Relaxed structures: InGaAl2P4

In InGaAl2P4, one P atom in 16 (next to 4 Al) was replaced by Si or Se. All runs used one cell of 32 atoms, in which the atoms and the lattice relaxed.

Si substituting for P (next to 4 Al) in InGaAl2P4 (P2221), 1 in 16, spin-polarized, relaxed in r2SCAN (our DFT code):
32
Lattice="-5.5934 -0.0027 -5.5726 5.5934 -0.0027 -5.5726 0 -11.2176 -0.0053" pbc="T T T"
In 0.003 -1.46 -9.753
Al -0.024 -7.02 -9.747
P -1.532 -11.22 -8.369
P 1.461 -8.325 -8.425
P -1.378 -5.616 -8.364
P 1.465 -2.895 -8.266
In 0.003 -9.788 -6.967
Al -2.784 -7.012 -6.983
Al 2.795 -6.964 -6.97
Al 0.003 -4.256 -6.97
Ga -2.792 -1.45 -6.969
Ga 2.785 -1.43 -6.957
P -1.44 -2.897 -5.65
Si -4.209 -5.611 -5.575
P 1.381 -5.611 -5.575
P 4.112 -2.892 -5.648
P -4.057 -0.003 -5.573
P 1.531 -0.003 -5.573
P -1.44 -8.326 -5.5
P 4.112 -8.331 -5.503
Ga -2.792 -9.773 -4.182
Ga 2.785 -9.793 -4.194
Al 0.003 -6.967 -4.181
Al 2.795 -4.259 -4.181
Al -2.784 -4.211 -4.168
In 0.003 -1.435 -4.184
P 1.465 -8.328 -2.884
P -1.378 -5.607 -2.787
P -1.532 -0.003 -2.782
P 1.461 -2.898 -2.726
In 0.003 -9.763 -1.397
Al -0.024 -4.203 -1.404

Si substituting for P (next to 4 Al) in InGaAl2P4 (P2221), 1 in 16, spin-polarized, relaxed in PBEsol (our DFT code):
32
Lattice="-5.5784 -0.0024 -5.5603 5.5784 -0.0024 -5.5603 0 -11.1788 -0.0047" pbc="T T T"
Al -0.021 -6.995 -9.724
In 0.003 -1.456 -9.732
P 1.458 -8.3 -8.405
P -1.524 -11.181 -8.35
P -1.374 -5.598 -8.345
P 1.461 -2.881 -8.247
In 0.003 -9.753 -6.951
Al -2.779 -6.986 -6.968
Al 2.789 -6.939 -6.954
Al 0.002 -4.24 -6.954
Ga -2.785 -1.442 -6.953
Ga 2.778 -1.42 -6.941
Si -4.199 -5.592 -5.563
P 1.378 -5.592 -5.563
P -1.438 -2.884 -5.636
P 4.1 -2.878 -5.636
P -4.05 -0.002 -5.56
P 1.523 -0.002 -5.56
P -1.438 -8.3 -5.489
P 4.1 -8.306 -5.49
Ga 2.778 -9.763 -4.184
Ga -2.785 -9.741 -4.172
Al 0.002 -6.944 -4.171
Al -2.779 -4.197 -4.157
Al 2.789 -4.244 -4.172
In 0.003 -1.431 -4.175
P 1.461 -8.303 -2.878
P -1.374 -5.585 -2.781
P -1.524 -0.002 -2.776
P 1.458 -2.883 -2.72
In 0.003 -9.728 -1.394
Al -0.021 -4.188 -1.401

Se substituting for P (next to 4 Al) in InGaAl2P4 (P2221), 1 in 16, relaxed in r2SCAN (our DFT code):
32
Lattice="-5.6196 -0.007 -5.6073 5.6196 -0.007 -5.6073 0 -11.0663 -0.014" pbc="T T T"
In -0.004 -1.438 -9.813
Al -0.083 -6.959 -9.738
P 1.473 -8.205 -8.493
P -1.384 -5.512 -8.419
P -1.54 -0.015 -8.41
P 1.461 -2.878 -8.333
Al -2.719 -6.961 -7.108
In -0.004 -9.655 -7.023
Al 2.8 -6.88 -7.009
Al 0.009 -4.201 -7.006
Ga -2.812 -1.432 -7.009
Ga 2.808 -1.427 -7.013
P -1.461 -2.878 -5.693
P 4.148 -2.876 -5.68
Se -4.232 -5.54 -5.614
P 1.388 -5.54 -5.614
P -4.081 -0.007 -5.607
P 1.542 -0.007 -5.607
P -1.461 -8.202 -5.536
P 4.148 -8.205 -5.549
Ga 2.808 -9.653 -4.216
Ga -2.812 -9.649 -4.22
Al 0.009 -6.879 -4.223
Al 2.8 -4.2 -4.219
In -0.004 -1.426 -4.206
Al -2.719 -4.12 -4.121
P 1.461 -8.203 -2.895
P -1.54 -11.066 -2.819
P -1.384 -5.569 -2.809
P 1.473 -2.876 -2.736
Al -0.083 -4.122 -1.491
In -0.004 -9.642 -1.415

Se substituting for P (next to 4 Al) in InGaAl2P4 (P2221), 1 in 16, relaxed in PBEsol (our DFT code):
32
Lattice="-5.6082 -0.0058 -5.5969 5.6082 -0.0058 -5.5969 0 -11.0219 -0.0117" pbc="T T T"
In -0.003 -1.431 -9.794
Al -0.083 -6.93 -9.718
P 1.472 -8.175 -8.476
P -1.381 -5.481 -8.403
P -1.534 -0.012 -8.394
P 1.458 -2.859 -8.316
Al -2.713 -6.93 -7.093
In -0.005 -9.611 -7.009
Al 2.794 -6.852 -6.994
Al 0.01 -4.179 -6.991
Ga -2.806 -1.42 -6.996
Ga 2.803 -1.416 -6.999
P -1.459 -2.861 -5.682
P 4.137 -2.857 -5.667
Se -4.223 -5.517 -5.603
P 1.386 -5.517 -5.603
P -4.077 -0.006 -5.597
P 1.533 -0.006 -5.597
P -1.459 -8.173 -5.523
P 4.137 -8.176 -5.538
Ga -2.806 -9.614 -4.21
Ga 2.803 -9.617 -4.207
Al 0.01 -6.854 -4.215
Al 2.794 -4.181 -4.211
In -0.005 -1.422 -4.197
Al -2.713 -4.104 -4.112
P 1.458 -8.175 -2.889
P -1.534 -11.021 -2.811
P -1.381 -5.552 -2.803
P 1.472 -2.858 -2.73
Al -0.083 -4.104 -1.488
In -0.003 -9.602 -1.411

Se substituting for P (next to 4 Al) in InGaAl2P4 (P2221), 1 in 16, relaxed in LDA (CP2K):
32
Lattice="-5.5704 -0.0062 -5.5584 5.5704 -0.0062 -5.5584 0 -10.9387 -0.0124" pbc="T T T"
Al -0.082 -6.878 -9.652
In -0.003 -1.421 -9.727
P 1.461 -8.11 -8.417
P -1.371 -5.442 -8.345
P 1.448 -2.841 -8.259
P -1.525 -0.014 -8.336
In -0.005 -9.54 -6.961
Al -2.696 -6.878 -7.043
Ga 2.785 -1.407 -6.951
Al 2.775 -6.801 -6.946
Al 0.01 -4.149 -6.943
Ga -2.788 -1.412 -6.948
Se -4.195 -5.476 -5.565
P 1.376 -5.476 -5.565
P -1.448 -2.843 -5.644
P 4.111 -2.84 -5.629
P -4.048 -0.006 -5.558
P 1.524 -0.006 -5.558
P -1.448 -8.108 -5.485
P 4.111 -8.111 -5.501
Ga -2.788 -9.54 -4.182
Ga 2.785 -9.544 -4.178
Al 0.01 -6.802 -4.186
Al 2.775 -4.15 -4.183
In -0.005 -1.411 -4.168
Al -2.696 -4.073 -4.086
P 1.448 -8.11 -2.87
P -1.525 -10.937 -2.793
P -1.371 -5.509 -2.784
P 1.461 -2.841 -2.712
Al -0.082 -4.074 -1.477
In -0.003 -9.53 -1.403
